Relaxed structures: Sn2PO4Cl

Biaxial strain was applied to Sn2PO4Cl in the (001) plane. Positive strain is tensile. The atoms and the rest of the lattice relaxed, so that the only stress is the imposed one.

Sn2PO4Cl (Ama2), relaxed in PBEsol (VASP):
{"group": "Ama2", "cell": {"a": 13.077, "b": 8.892, "c": 4.753}, "sites": [["Cl", "4a", 0, 0, 0.5523], ["O", "4b", 0.25, 0.1765, 0.6256], ["O", "4b", 0.25, 0.4571, 0.4589], ["O", "8c", 0.1515, 0.1959, 0.0764], ["P", "4b", 0.25, 0.1326, 0.9452], ["Sn", "8c", 0.1075, 0.301, 0.4702]]}

Sn2PO4Cl (Ama2), -1.6% biaxial strain in the (001) plane, relaxed in PBEsol (VASP):
{"group": "Ama2", "cell": {"a": 12.868, "b": 8.75, "c": 4.804}, "sites": [["Cl", "4a", 0, 0, 0.5481], ["O", "4b", 0.25, 0.1784, 0.629], ["O", "4b", 0.25, 0.4576, 0.4591], ["O", "8c", 0.1501, 0.1991, 0.0769], ["P", "4b", 0.25, 0.1358, 0.9456], ["Sn", "8c", 0.1053, 0.3035, 0.4697]]}

Sn2PO4Cl (Ama2), -0.8% biaxial strain in the (001) plane, relaxed in PBEsol (VASP):
{"group": "Ama2", "cell": {"a": 12.973, "b": 8.821, "c": 4.778}, "sites": [["Cl", "4a", 0, 0, 0.5501], ["O", "4b", 0.25, 0.1773, 0.6273], ["O", "4b", 0.25, 0.4573, 0.4591], ["O", "8c", 0.1508, 0.1974, 0.0766], ["P", "4b", 0.25, 0.1341, 0.9454], ["Sn", "8c", 0.1064, 0.3022, 0.47]]}

Sn2PO4Cl (Ama2), +0.8% biaxial strain in the (001) plane, relaxed in PBEsol (VASP):
{"group": "Ama2", "cell": {"a": 13.182, "b": 8.963, "c": 4.73}, "sites": [["Cl", "4a", 0, 0, 0.5542], ["O", "4b", 0.25, 0.1763, 0.6243], ["O", "4b", 0.25, 0.4574, 0.4583], ["O", "8c", 0.1522, 0.1947, 0.0763], ["P", "4b", 0.25, 0.1315, 0.9451], ["Sn", "8c", 0.1086, 0.3003, 0.4702]]}

Sn2PO4Cl (Ama2), +1.6% biaxial strain in the (001) plane, relaxed in PBEsol (VASP):
{"group": "Ama2", "cell": {"a": 13.286, "b": 9.034, "c": 4.709}, "sites": [["Cl", "4a", 0, 0, 0.5562], ["O", "4b", 0.25, 0.1762, 0.6232], ["O", "4b", 0.25, 0.4577, 0.4575], ["O", "8c", 0.1529, 0.1935, 0.0764], ["P", "4b", 0.25, 0.1305, 0.9449], ["Sn", "8c", 0.1096, 0.2997, 0.4702]]}

Sn2PO4Cl (Ama2), +1.6% biaxial strain in the (001) plane, other dimensions held, relaxed in PBEsol (VASP):
{"group": "Ama2", "cell": {"a": 13.286, "b": 9.034, "c": 4.753}, "sites": [["Cl", "4a", 0, 0, 0.5569], ["O", "4b", 0.25, 0.1788, 0.6276], ["O", "4b", 0.25, 0.4582, 0.453], ["O", "8c", 0.1531, 0.1928, 0.0786], ["P", "4b", 0.25, 0.1312, 0.9454], ["Sn", "8c", 0.1098, 0.3001, 0.4674]]}
